Relaxed structures from a DFT study of P on F's site in MgF2 (P42/mnm)

They can include metastable forms and reference structures, such as a clean host or a free molecule. Learned potentials proposed many of the starting structures, and made any amorphous part.

A periodic cell (F127Mg64P, charge +4), relaxed in r2SCAN:
192
Lattice="-9.2388 -9.2388 0 9.2388 -9.2388 0 0 -9.2388 12.1788" pbc="T T T"
F -1.324 -15.247 0.038
F 1.394 -12.472 0.007
F 7.672 -10.712 0.038
F -5.936 -6.104 0.044
F 3.218 -5.991 -0.001
F 6.115 -7.858 0.055
F -3.496 -7.668 0.182
P 0.999 -16.665 1.268
F -0.534 -17.144 1.544
Mg -2.449 -16.009 1.521
F -3.744 -14.67 1.519
F -0.864 -13.001 1.514
F 3.664 -12.952 1.51
F -5.582 -12.947 1.478
Mg -6.92 -11.579 1.514
Mg -2.294 -11.558 1.51
Mg 6.758 -11.615 1.52
Mg 2.294 -11.49 1.51
F -3.702 -10.16 1.506
F 0.897 -10.126 1.504
F 5.468 -10.148 1.514
F -8.38 -9.952 1.49
F -5.68 -8.58 1.49
F -0.964 -8.36 1.504
F 3.708 -8.275 1.512
Mg -4.915 -6.893 1.512
Mg -2.12 -6.856 1.507
Mg 2.282 -6.881 1.504
F -3.714 -5.421 1.501
F 0.885 -5.419 1.483
F -1.025 -3.723 1.508
F 0.838 -15.104 1.558
F 1.369 -17.028 2.789
F -3.496 -7.673 2.817
F -3.125 -17.092 2.982
F 3.34 -15.31 2.976
F -1.382 -15.21 3.014
Mg -4.65 -13.819 3.043
F 1.389 -12.478 3.007
F -3.224 -12.429 3.037
F -7.97 -12.305 3.008
F -6.059 -10.686 3.038
F -1.381 -10.673 3.027
F 7.742 -10.681 2.972
F 3.213 -10.643 3.037
Mg -0.005 -9.231 3.028
Mg 4.591 -9.206 3.031
F 1.342 -7.781 3.006
F 3.195 -5.972 3.008
Mg -0.033 -4.57 3.041
Mg 4.546 -13.699 3.123
F 5.947 -12.421 3.084
Mg -4.63 -9.39 3.071
F -1.423 -6.003 3.068
Mg -0.058 -18.802 3.219
Mg -0.104 -13.707 3.171
F -0.833 -17.563 4.471
F 3.658 -17.569 4.483
F 0.943 -14.762 4.478
F -3.689 -14.749 4.517
F 5.49 -14.722 4.548
F -5.547 -12.937 4.537
F 8.288 -12.906 4.545
F 0.888 -10.121 4.533
F 5.533 -10.102 4.535
F -1.01 -8.324 4.496
F 3.708 -8.279 4.526
Mg 2.293 -6.886 4.52
F 0.907 -5.455 4.525
F 0.998 -19.351 4.646
Mg -2.306 -16.154 4.563
F 3.631 -12.949 4.627
Mg -6.922 -11.58 4.611
Mg -2.319 -11.508 4.588
Mg 2.28 -11.5 4.566
Mg 6.873 -11.531 4.601
F -3.685 -10.089 4.575
Mg -2.341 -6.869 4.599
Mg 2.442 -16.032 4.65
F -0.943 -12.912 4.662
F -1.371 -19.826 6.037
F 1.418 -16.997 6.042
F -6.01 -15.232 6.028
Mg -0.013 -9.202 6.042
F 1.365 -7.794 6.022
F 1.37 -21.662 6.095
Mg 4.605 -18.453 6.113
Mg -4.629 -18.44 6.057
Mg 0.02 -18.405 6.149
F -3.203 -17.056 6.055
F 5.971 -17.026 6.07
F -1.353 -15.269 6.051
F 7.834 -15.236 6.082
Mg -4.609 -13.834 6.056
Mg 0.008 -13.847 6.134
Mg 4.644 -13.816 6.145
Mg 9.223 -13.827 6.067
F -3.243 -12.403 6.08
F 1.384 -12.443 6.065
F 6.003 -12.416 6.1
F -6.002 -10.623 6.077
F -1.399 -10.594 6.084
F 3.226 -10.613 6.055
F 3.276 -15.226 6.157
Mg -6.93 -16.141 7.518
F -0.933 -22.179 7.589
Mg 2.3 -20.753 7.611
Mg -2.297 -20.743 7.601
F -3.673 -19.326 7.567
F 0.924 -19.324 7.631
F -5.549 -17.546 7.582
F -0.921 -17.52 7.623
F 3.69 -17.543 7.614
Mg 6.938 -16.158 7.619
Mg -2.316 -16.132 7.587
F -8.322 -14.748 7.572
F -3.682 -14.724 7.561
F 0.913 -14.748 7.622
F 5.58 -14.748 7.632
F -5.547 -12.916 7.556
F -0.923 -12.918 7.619
F 3.713 -12.948 7.636
Mg -2.293 -11.491 7.597
Mg 2.325 -11.53 7.566
F -3.691 -10.092 7.623
F 0.94 -10.099 7.56
F -0.907 -8.3 7.577
Mg 2.303 -16.144 7.655
F -5.968 -15.208 9.016
Mg -4.611 -13.799 9.041
Mg 0.05 -9.16 9.046
Mg 0.01 -23.1 9.063
F -3.238 -21.658 9.12
F 1.377 -21.686 9.132
F -1.399 -19.84 9.117
F 3.215 -19.847 9.126
Mg -4.613 -18.454 9.07
Mg -0.028 -18.428 9.149
Mg 4.604 -18.435 9.137
F -7.82 -16.973 9.128
F -3.279 -17.01 9.13
F -1.413 -15.221 9.13
Mg 4.662 -13.877 9.138
Mg -0.012 -13.824 9.127
F -3.247 -12.41 9.084
F 1.404 -12.446 9.091
F 3.323 -10.672 9.071
F 6.086 -17.099 9.167
F 1.352 -17.017 9.168
F 7.937 -15.336 9.179
F 3.239 -15.25 9.154
F -1.362 -10.58 9.2
F 1.158 -10.113 10.397
F -0.94 -22.176 10.537
Mg -6.777 -16.04 10.511
Mg 2.414 -11.606 10.528
F 3.622 -22.183 10.57
Mg -2.313 -20.758 10.608
Mg 2.278 -20.727 10.621
F -3.677 -19.332 10.619
Mg -2.357 -16.106 10.604
F -3.778 -14.723 10.647
F -0.963 -12.887 10.643
Mg -2.423 -11.546 10.597
F 5.502 -19.35 10.661
F 0.887 -19.348 10.652
F -5.597 -17.587 10.705
F -1.022 -17.559 10.7
F 3.704 -17.524 10.669
Mg 7.001 -16.229 10.675
Mg 2.297 -16.124 10.666
F 5.604 -14.788 10.686
F 0.927 -14.654 10.684
F 3.719 -12.991 10.658
F 0.955 -24.041 10.775
F 8.557 -17.683 10.876
Mg 0.079 -10.017 11.882
Mg -0.098 -22.93 12.043
Mg 4.524 -22.946 12.077
F 5.928 -21.678 12.129
F -6.047 -19.952 12.139
Mg -4.626 -18.632 12.12
F -1.432 -15.233 12.122
Mg 4.628 -13.855 12.149
Mg -0.06 -13.796 12.15
F 1.13 -12.107 12.142
F -3.21 -21.68 12.158
F -1.375 -19.92 12.167
F 3.21 -19.879 12.16
Mg -0.006 -18.467 12.161
Mg 4.589 -18.443 12.172
F 1.342 -17.018 12.176

A periodic cell (F127Mg64P, charge -1, atomic moments summing to 0.4 μB), relaxed in r2SCAN:
192
Lattice="-9.2388 -9.2388 0 9.2388 -9.2388 0 0 -9.2388 12.1788" pbc="T T T"
F -1.408 -15.281 0.002
Mg 0.07 -13.921 0.003
F -3.233 -12.464 0.003
F 5.966 -12.488 0.002
F 1.383 -12.418 0.002
F 3.21 -10.663 0.002
F -6.059 -10.63 0.003
F -1.399 -10.646 0.003
Mg 4.597 -9.268 0.003
Mg -4.666 -9.2 0.003
Mg -0.009 -9.246 0.003
F -3.208 -7.844 0.003
F 1.387 -7.844 0.003
F 5.927 -7.817 0.003
F -5.869 -5.957 0.003
F -1.41 -6.045 0.003
F 3.218 -6.032 0.003
Mg -4.593 -4.598 0.002
Mg -0.028 -4.646 0.003
Mg 4.62 -4.63 0.004
F 1.409 -3.297 0.003
F -1.572 -1.627 0.003
Mg -0.3 -0.318 0.002
Mg -2.332 -16.208 1.521
F -3.708 -14.768 1.525
F -5.531 -12.955 1.52
F -0.929 -12.968 1.513
Mg -6.958 -11.577 1.522
Mg -2.314 -11.56 1.514
Mg 2.293 -11.562 1.54
F -3.718 -10.163 1.516
F 5.49 -10.183 1.54
F 0.911 -10.139 1.529
F 3.677 -8.355 1.525
F -0.915 -8.341 1.532
Mg -2.32 -6.944 1.536
Mg 2.302 -6.938 1.519
F 0.896 -5.553 1.525
F -0.952 -3.767 1.542
F -1.259 -17.832 1.609
Mg 2.433 -16.04 1.636
F 1.06 -14.55 1.628
F 3.709 -12.947 1.564
Mg 6.866 -11.616 1.586
F -8.524 -10.422 1.579
F -5.409 -8.255 1.593
F -3.679 -5.508 1.568
Mg 0.003 -18.468 2.987
F -1.372 -15.292 3.023
Mg -4.622 -13.864 3.038
F -3.227 -12.459 3.041
F -1.398 -10.651 3.042
F -6.04 -10.633 3.028
F 1.388 -7.843 3.039
F 3.22 -6.029 3.036
F -3.31 -17.027 3.076
Mg 4.629 -13.851 3.087
Mg -0.01 -13.831 3.064
F -7.81 -12.529 3.068
F 5.993 -12.473 3.109
F 1.359 -12.39 3.097
F 7.814 -10.707 3.096
F 3.216 -10.642 3.061
Mg -4.61 -9.25 3.059
Mg -0.005 -9.248 3.058
Mg 4.607 -9.244 3.051
F -3.193 -7.858 3.079
F -1.391 -6.043 3.063
Mg -0.006 -4.637 3.052
F 1.412 -17.071 3.189
F 3.278 -15.236 3.18
Mg 2.304 -6.938 4.545
F 0.893 -19.404 4.558
F -0.937 -17.592 4.557
F 3.727 -17.569 4.597
Mg -2.307 -16.174 4.552
Mg 2.309 -16.171 4.634
F -3.691 -14.75 4.559
F 5.552 -14.76 4.607
F 0.923 -14.74 4.594
F -0.934 -12.96 4.583
F 8.315 -12.976 4.581
F -5.526 -12.943 4.556
F 3.705 -12.939 4.605
Mg -2.315 -11.553 4.557
Mg 6.933 -11.552 4.605
Mg -6.94 -11.548 4.553
Mg 2.309 -11.534 4.592
F -3.71 -10.16 4.574
F 5.523 -10.152 4.577
F 0.913 -10.134 4.589
F -0.914 -8.342 4.583
F 3.684 -8.349 4.573
Mg -2.303 -6.936 4.588
F 0.905 -5.545 4.571
F -6.01 -15.26 6.046
F 1.39 -21.691 6.078
F -1.399 -19.886 6.116
Mg -0.006 -18.48 6.066
F -3.223 -17.077 6.079
F 1.388 -17.078 6.127
F 6.017 -17.079 6.106
F -1.387 -15.275 6.074
F 3.228 -15.261 6.139
Mg -4.618 -13.854 6.071
Mg 0.001 -13.863 6.098
Mg 4.62 -13.855 6.113
F -3.228 -12.451 6.073
F 1.392 -12.453 6.107
F 6.01 -12.453 6.111
F -6.021 -10.638 6.071
F -1.398 -10.646 6.069
F 3.219 -10.639 6.113
Mg -4.617 -9.242 6.097
Mg -0.004 -9.241 6.118
Mg 4.622 -9.242 6.088
F 1.389 -7.837 6.057
F -1.386 -6.037 6.109
Mg 0 -4.624 6.088
F -0.936 -22.2 7.603
Mg -2.316 -20.792 7.628
Mg 2.308 -20.772 7.591
F -3.71 -19.399 7.611
F 0.912 -19.372 7.595
F -5.512 -17.568 7.589
F -0.915 -17.579 7.601
F 3.683 -17.588 7.611
Mg -6.929 -16.17 7.551
Mg -2.303 -16.172 7.595
Mg 2.302 -16.178 7.638
Mg 6.933 -16.175 7.631
F -3.687 -14.757 7.576
F 0.905 -14.785 7.613
F 5.548 -14.751 7.624
F -8.315 -14.741 7.592
F -0.923 -12.975 7.604
F -5.534 -12.937 7.579
F 3.715 -12.943 7.629
Mg -2.306 -11.551 7.58
Mg 2.3 -11.548 7.632
F -3.716 -10.152 7.607
F 0.895 -10.165 7.626
F -0.935 -8.353 7.626
F -7.825 -17.07 8.996
F -5.963 -15.236 9.009
Mg -0.011 -23.07 9.121
F -3.227 -21.698 9.144
F 1.36 -21.629 9.086
F -1.398 -19.89 9.142
F 3.215 -19.88 9.122
Mg -4.609 -18.488 9.126
Mg -0.006 -18.485 9.126
Mg 4.607 -18.483 9.134
F -3.194 -17.094 9.105
F 1.388 -17.083 9.146
F 5.929 -17.028 9.107
F -1.392 -15.281 9.122
F 3.22 -15.268 9.148
Mg -0.005 -13.875 9.133
Mg 4.618 -13.864 9.147
Mg -4.611 -13.849 9.097
F -3.247 -12.472 9.075
F 1.431 -12.53 9.117
F -1.424 -10.707 9.088
F 7.867 -15.293 9.161
F 3.198 -10.632 9.158
Mg 0.004 -9.229 9.195
F 1.059 -23.79 10.556
F 3.708 -22.185 10.62
Mg 2.293 -20.799 10.643
F 5.49 -19.421 10.645
F 7.981 -17.832 10.573
F -5.408 -17.493 10.591
Mg -2.32 -16.182 10.649
Mg -6.809 -16.044 10.553
F -3.681 -14.746 10.614
F -0.952 -13.006 10.643
Mg -2.372 -11.615 10.597
F 0.715 -10.422 10.604
F -0.93 -22.209 10.673
Mg -2.314 -20.799 10.67
F -3.718 -19.402 10.669
F 0.91 -19.378 10.654
F -0.915 -17.579 10.653
F 3.677 -17.593 10.66
Mg 2.302 -16.178 10.665
Mg 6.906 -16.209 10.662
F 0.896 -14.792 10.66
F 5.532 -14.768 10.66
F 3.708 -12.955 10.665
Mg 2.281 -11.577 10.663
P 1.154 -26.316 12.168

A periodic cell (F127Mg64P, charge +1, atomic moments summing to 0.5 μB), relaxed in r2SCAN:
192
Lattice="-9.2388 -9.2388 0 9.2388 -9.2388 0 0 -9.2388 12.1788" pbc="T T T"
Mg -4.663 -13.805 0.003
F -5.996 -10.635 0.017
Mg 7.909 -8.936 0.038
F 6.167 -7.951 0.009
F -6.029 -6.051 -0.001
Mg 0.02 -4.626 0
F -3.257 -3.263 0.004
F 0.912 -14.888 1.478
F -3.751 -14.716 1.501
F -0.901 -13.019 1.502
F 3.697 -12.991 1.521
F -5.547 -12.937 1.524
Mg -2.284 -11.568 1.515
Mg 2.308 -11.577 1.517
F -3.675 -10.16 1.512
F 0.928 -10.168 1.505
F 5.589 -10.132 1.492
F -5.467 -8.324 1.536
F -0.897 -8.344 1.504
F 3.741 -8.331 1.496
Mg -2.292 -6.94 1.513
Mg 2.32 -6.931 1.512
F -3.722 -5.555 1.524
F 0.935 -5.53 1.508
F -0.906 -3.748 1.527
Mg 2.454 -16.138 1.607
Mg -2.382 -16.014 1.644
Mg 6.909 -11.654 1.561
Mg -6.944 -11.557 1.562
F -8.334 -10.276 1.738
F -1.142 -17.517 1.8
F 1.418 -17.076 3.022
F -3.207 -12.465 3.035
F 1.416 -12.488 3.03
F -1.369 -10.666 3.028
F 3.244 -10.655 3.015
F 7.808 -10.668 3.048
Mg 0.012 -9.246 3.019
Mg 4.626 -9.238 3.048
F 1.418 -7.851 3.019
F -3.205 -7.849 3.034
F -1.389 -6.024 3.026
F 3.235 -6.022 3.031
Mg 0.022 -4.638 3.048
Mg 0.006 -18.513 3.09
F -3.313 -16.989 3.088
F -1.416 -15.2 3.108
F 3.245 -15.247 3.11
Mg 0.03 -13.876 3.05
Mg 4.631 -13.864 3.061
Mg -4.643 -13.826 3.067
F -7.794 -12.523 3.086
F 6 -12.476 3.069
F -5.969 -10.667 3.066
Mg -4.58 -9.271 3.054
F 0.927 -10.154 4.535
F -0.904 -8.334 4.532
Mg -2.301 -6.928 4.542
Mg 2.321 -6.936 4.543
F 0.923 -19.389 4.614
F -0.913 -17.57 4.596
F 3.715 -17.589 4.558
Mg -2.312 -16.166 4.611
Mg 2.312 -16.198 4.598
F 0.929 -14.782 4.568
F 5.54 -14.765 4.57
F -3.697 -14.746 4.568
F 8.334 -12.955 4.557
F -5.517 -12.94 4.59
F -0.877 -12.947 4.564
F 3.708 -12.944 4.564
Mg -2.285 -11.562 4.559
Mg 6.935 -11.554 4.584
Mg -6.92 -11.547 4.578
Mg 2.32 -11.548 4.558
F -3.671 -10.155 4.576
F 5.54 -10.143 4.558
F 3.697 -8.352 4.563
F 0.914 -5.554 4.566
Mg 0.009 -9.238 6.035
F -1.393 -19.883 6.097
Mg 0.002 -18.484 6.114
F -3.22 -17.076 6.111
F 1.393 -17.077 6.107
F -5.996 -15.264 6.057
F -1.376 -15.259 6.106
F 3.23 -15.268 6.097
Mg -4.601 -13.853 6.091
Mg 0.02 -13.86 6.09
Mg 4.61 -13.848 6.078
F -7.828 -12.462 6.096
F -3.196 -12.454 6.088
F 6.013 -12.454 6.092
F 1.404 -12.445 6.088
F -5.993 -10.648 6.098
F -1.368 -10.646 6.079
F 3.224 -10.638 6.084
Mg -4.606 -9.25 6.084
Mg 4.627 -9.243 6.083
F -3.236 -7.827 6.055
F 1.405 -7.848 6.059
F -1.397 -6.012 6.058
Mg 0.011 -4.617 6.072
Mg -6.916 -16.17 7.548
Mg 6.902 -16.143 7.547
F -0.95 -8.319 7.534
F -0.899 -22.189 7.598
Mg -2.298 -20.796 7.61
Mg 2.325 -20.787 7.608
F -3.697 -19.399 7.6
F 0.928 -19.392 7.627
F -5.524 -17.578 7.608
F -0.899 -17.574 7.63
F 3.693 -17.594 7.597
Mg -2.287 -16.167 7.621
Mg 2.317 -16.174 7.617
F -8.317 -14.773 7.588
F -3.68 -14.764 7.603
F 0.945 -14.746 7.625
F 5.528 -14.732 7.592
F -0.89 -12.951 7.612
F -5.513 -12.942 7.605
F 3.683 -12.94 7.61
Mg -2.277 -11.548 7.593
Mg 2.306 -11.527 7.606
F -3.66 -10.127 7.626
F 0.912 -10.117 7.599
F -5.983 -15.24 9.043
Mg -0.05 -9.181 9.028
Mg 0.019 -23.096 9.101
F -3.215 -21.705 9.133
F 1.411 -21.71 9.128
F -1.381 -19.898 9.138
Mg -4.577 -18.489 9.113
Mg 0.014 -18.488 9.14
Mg 4.616 -18.472 9.117
F -3.192 -17.084 9.128
F 1.417 -17.084 9.144
F -7.857 -17.043 9.075
F 5.902 -16.971 9.066
F -1.376 -15.254 9.138
F 3.24 -15.266 9.135
F 7.83 -15.228 9.069
Mg -4.596 -13.855 9.105
Mg 0.019 -13.851 9.135
Mg 4.607 -13.841 9.104
F -3.222 -12.458 9.098
F 3.23 -10.63 9.141
F 3.248 -19.894 9.152
F 1.363 -12.364 9.178
F -1.321 -10.699 9.163
F 8 -17.611 10.367
Mg -6.804 -16.099 10.549
Mg 6.843 -16.035 10.532
F 0.936 -24.035 10.634
F 3.704 -22.227 10.645
Mg 2.306 -20.819 10.648
F -3.693 -19.405 10.65
F -5.453 -17.542 10.614
Mg -2.285 -16.172 10.65
F -3.714 -14.784 10.641
F 3.715 -12.947 10.637
Mg -2.348 -11.651 10.627
F -0.917 -22.247 10.653
Mg -2.291 -20.802 10.652
F 0.93 -19.406 10.658
F 5.585 -19.368 10.664
F -0.894 -17.58 10.657
F 3.744 -17.565 10.674
Mg 2.318 -16.168 10.653
F 0.944 -14.751 10.652
F 5.49 -14.721 10.676
F -0.923 -12.987 10.66
Mg 2.383 -11.563 10.672
F 1.172 -9.834 10.726
P -8.186 -17.795 11.953
F 1.394 -12.418 12.149
F -1.398 -24.606 12.161
Mg 0.014 -23.14 12.159
F -3.216 -21.701 12.174
F 1.404 -21.742 12.175
F -1.368 -19.913 12.171
F 3.229 -19.93 12.172
Mg -4.574 -18.482 12.173
Mg 0.014 -18.49 12.17
Mg 4.566 -18.529 12.173
F -3.198 -17.079 12.167
F 1.424 -17.091 12.17
F -1.385 -15.262 12.174
F 3.234 -15.255 12.172
Mg -4.624 -13.891 12.175
F -1.478 -10.777 12.168

A periodic cell (F127Mg64P, charge +3, atomic moments summing to 0.6 μB), relaxed in r2SCAN:
192
Lattice="-9.2388 -9.2388 0 9.2388 -9.2388 0 0 -9.2388 12.1788" pbc="T T T"
F -1.346 -15.281 0.042
F 1.386 -12.513 0.008
F 1.351 -7.851 0.003
F 6.029 -7.857 0.002
F 3.203 -6.034 0.012
Mg 4.593 -4.632 0
F 1.321 -3.168 0.013
F -1.441 -1.489 0.023
F -3.47 -7.692 0.181
P 1.459 -16.457 1.323
F -0.951 -17.619 1.54
Mg -2.379 -16.172 1.529
F 0.907 -14.939 1.548
F -3.704 -14.753 1.517
F -5.556 -12.971 1.52
F -0.872 -13.019 1.531
F 3.672 -12.986 1.511
Mg -6.946 -11.59 1.521
Mg -2.287 -11.601 1.522
Mg 6.863 -11.6 1.524
Mg 2.287 -11.539 1.521
F -3.648 -10.172 1.52
F 0.889 -10.177 1.52
F 5.515 -10.163 1.52
F -8.287 -10.017 1.515
F -5.604 -8.622 1.52
F -0.956 -8.402 1.518
F 3.685 -8.355 1.518
Mg -4.901 -6.897 1.502
Mg -2.096 -6.886 1.519
Mg 2.288 -6.946 1.515
F 0.863 -5.541 1.52
F -3.692 -5.432 1.506
F -0.985 -3.77 1.519
F -3.474 -7.689 2.828
F 1.219 -16.932 2.868
F -3.224 -17.091 3.045
F -1.348 -15.289 3.021
F 3.37 -15.325 3.007
Mg -4.636 -13.869 3.037
F 1.383 -12.507 3.031
F -7.915 -12.406 3.027
F -6.019 -10.723 3.048
F -1.378 -10.7 3.045
F 3.211 -10.689 3.049
F 7.799 -10.736 3.024
Mg 4.594 -9.251 3.042
F 1.358 -7.844 3.029
F 3.214 -6.034 3.016
Mg -0.147 -18.63 3.084
Mg 4.578 -13.699 3.129
F -3.217 -12.458 3.051
F 5.98 -12.434 3.063
Mg -4.601 -9.429 3.084
Mg -0.002 -9.267 3.051
F -1.418 -6.031 3.084
Mg -0.008 -4.611 3.05
Mg -0.103 -13.773 3.167
F 0.938 -19.337 4.529
F -0.902 -17.578 4.536
F 3.675 -17.589 4.486
F -3.685 -14.756 4.537
F 0.955 -14.771 4.521
F -5.55 -12.961 4.543
F -1.006 -8.345 4.518
Mg 2.305 -6.928 4.53
F 0.915 -5.508 4.548
Mg -2.325 -16.179 4.569
F 5.497 -14.733 4.562
F 3.641 -12.96 4.631
F 8.296 -12.962 4.561
Mg -6.951 -11.58 4.579
Mg 6.907 -11.56 4.601
Mg -2.311 -11.544 4.599
Mg 2.274 -11.528 4.594
F 5.525 -10.155 4.556
F -3.664 -10.11 4.599
F 0.885 -10.145 4.569
F 3.686 -8.348 4.55
Mg -2.339 -6.888 4.607
Mg 2.425 -16.077 4.657
F -0.939 -12.949 4.657
F 1.418 -17.045 6.05
F -6 -15.263 6.038
F 1.369 -7.822 6.041
F 1.369 -21.68 6.085
F -1.38 -19.875 6.069
F 3.209 -19.864 6.061
Mg 0.01 -18.462 6.105
Mg 4.601 -18.474 6.118
F -3.228 -17.081 6.081
F 5.968 -17.043 6.077
F -1.366 -15.287 6.063
F 7.832 -15.263 6.099
Mg 0.005 -13.872 6.143
Mg -4.612 -13.849 6.055
F 1.376 -12.458 6.1
F -3.233 -12.425 6.096
F 6.004 -12.449 6.1
F -1.392 -10.618 6.097
F 3.208 -10.639 6.094
Mg -0.021 -9.214 6.083
Mg 4.609 -9.242 6.073
Mg -0.007 -4.622 6.075
F 3.259 -15.245 6.158
Mg 4.624 -13.829 6.158
Mg -6.924 -16.169 7.523
F -0.922 -22.203 7.596
Mg -2.306 -20.784 7.609
Mg 2.301 -20.778 7.601
F -3.706 -19.38 7.598
F 0.912 -19.369 7.613
F -5.548 -17.572 7.6
F -0.924 -17.565 7.611
F 3.686 -17.572 7.619
Mg -2.317 -16.168 7.592
Mg 6.918 -16.165 7.63
F -8.316 -14.779 7.589
F 0.916 -14.774 7.632
F 5.539 -14.759 7.645
F -3.672 -14.739 7.565
F -5.528 -12.922 7.561
F -0.919 -12.945 7.629
F 3.684 -12.941 7.649
Mg -2.288 -11.513 7.611
Mg 2.294 -11.534 7.619
F -3.698 -10.121 7.621
F 0.926 -10.1 7.615
F -0.905 -8.302 7.618
Mg 2.295 -16.18 7.661
F -5.943 -15.212 8.997
Mg -4.576 -13.8 9.045
Mg 0.008 -23.125 9.08
F -3.248 -21.689 9.126
F 1.391 -21.727 9.127
F -1.405 -19.882 9.124
F 3.209 -19.878 9.125
Mg -4.634 -18.489 9.095
Mg -0.032 -18.471 9.138
Mg 4.608 -18.475 9.145
F -3.282 -17.046 9.145
F -1.405 -15.271 9.123
Mg -0.011 -13.86 9.143
F -3.212 -12.42 9.117
F 1.354 -12.425 9.141
Mg 0.034 -9.191 9.128
F 1.358 -17.077 9.163
F 6.022 -17.082 9.152
F -7.789 -17.019 9.152
F 3.216 -15.276 9.162
F 7.872 -15.286 9.164
Mg 4.602 -13.865 9.157
F -1.362 -10.6 9.165
F 3.204 -10.626 9.161
Mg -6.739 -16.041 10.485
F -0.93 -22.207 10.568
F 3.654 -22.194 10.572
Mg -2.318 -20.803 10.62
Mg 2.279 -20.77 10.625
F -3.673 -19.365 10.617
F 0.877 -19.402 10.649
Mg -2.34 -16.137 10.613
F -3.723 -14.719 10.638
Mg 2.281 -11.574 10.646
Mg -2.316 -11.543 10.62
F 5.533 -19.384 10.664
F -5.574 -17.592 10.736
F -1.016 -17.604 10.7
F 3.683 -17.587 10.668
F 8.387 -17.53 10.72
Mg 2.291 -16.176 10.673
Mg 6.914 -16.17 10.663
F 0.905 -14.754 10.665
F 5.541 -14.764 10.679
F -0.942 -12.958 10.66
F 3.676 -12.966 10.67
F 0.958 -10.052 10.726
F 0.97 -24.072 10.763
Mg -0.106 -23.003 12.077
Mg 4.6 -22.92 12.076
F 5.99 -21.656 12.149
Mg -4.596 -18.677 12.136
F -5.838 -15.307 12.14
F -1.415 -15.275 12.132
F -3.217 -21.707 12.17
F -6.015 -19.967 12.174
F -1.378 -19.953 12.171
F 3.215 -19.932 12.168
Mg 9.077 -18.621 12.169
Mg -0.006 -18.516 12.168
Mg 4.595 -18.489 12.176
Mg -0.008 -13.854 12.167

A periodic cell (F51Mg26P, atomic moments summing to 1 μB), relaxed in r2SCAN:
78
Lattice="9.2388 0 -3.0447 0 4.6194 -9.1341 4.6194 9.2388 0" pbc="T T T"
F 10.187 8.344 -10.618
F 8.339 10.121 -10.642
Mg 11.523 11.478 -10.598
F 10.18 12.948 -10.625
Mg 6.875 7.03 -10.547
F 8.103 5.534 -10.368
Mg 9.273 4.608 -9.083
Mg 4.626 4.668 -9.112
P 1.237 5.584 -9.136
F 5.956 6.117 -9.062
F 10.669 6.061 -9.103
F 3.284 7.926 -9.116
F 7.825 7.894 -9.075
Mg 9.241 9.245 -9.101
Mg 4.668 9.303 -9.099
F 6.078 10.633 -9.118
F 10.632 10.62 -9.09
F 12.441 12.441 -9.107
F 7.879 12.474 -9.13
F 5.551 3.743 -7.611
F 8.349 5.548 -7.576
Mg 6.949 6.941 -7.556
Mg 11.553 6.951 -7.586
F 10.153 8.344 -7.582
F 5.551 8.351 -7.577
F 3.727 10.147 -7.571
F 8.338 10.161 -7.597
F 12.985 10.178 -7.6
Mg 6.95 11.566 -7.587
Mg 11.558 11.559 -7.604
F 3.813 5.608 -7.535
Mg 2.46 7.049 -7.529
F 5.515 12.793 -7.362
F 3.287 3.227 -6.071
F 7.824 3.276 -6.099
Mg 4.657 4.636 -6.068
Mg 9.252 4.619 -6.077
F 10.643 5.997 -6.093
Mg 4.679 9.276 -6.053
Mg 9.244 9.268 -6.078
F 10.561 10.727 -6.111
F 6.073 6.011 -6.044
F 3.262 7.909 -6.004
F 7.875 7.851 -6.047
F 6.123 10.581 -6.043
F 12.73 10.149 -4.823
Mg 2.35 2.325 -4.574
Mg 6.886 2.405 -4.633
F 10.193 3.72 -4.562
F 3.738 5.579 -4.57
Mg 11.52 6.863 -4.583
F 5.574 8.321 -4.572
F 10.186 8.328 -4.572
F 0.932 3.703 -4.518
F 5.526 3.737 -4.52
F 8.357 5.504 -4.543
Mg 6.971 6.93 -4.536
F 8.414 10.182 -4.513
F 1.472 1.421 -3.05
F 3.27 3.3 -3.102
F 6.108 5.961 -3.055
Mg 4.668 9.224 -3.058
Mg 8.198 0.271 -3.025
F 6.273 1.238 -3.037
F 7.85 3.156 -3.022
Mg 9.251 4.584 -3.023
Mg 4.628 4.712 -3.044
F 10.62 5.98 -3.023
F 12.344 7.73 -3.023
F 3.207 7.819 -3.033
F 7.913 7.817 -3.03
Mg 9.28 9.195 -3.041
F 5.526 8.167 -1.737
F 3.902 1.023 -1.593
Mg 2.477 2.425 -1.58
F 5.508 3.743 -1.536
F 3.72 5.539 -1.502
Mg 6.952 6.926 -1.514
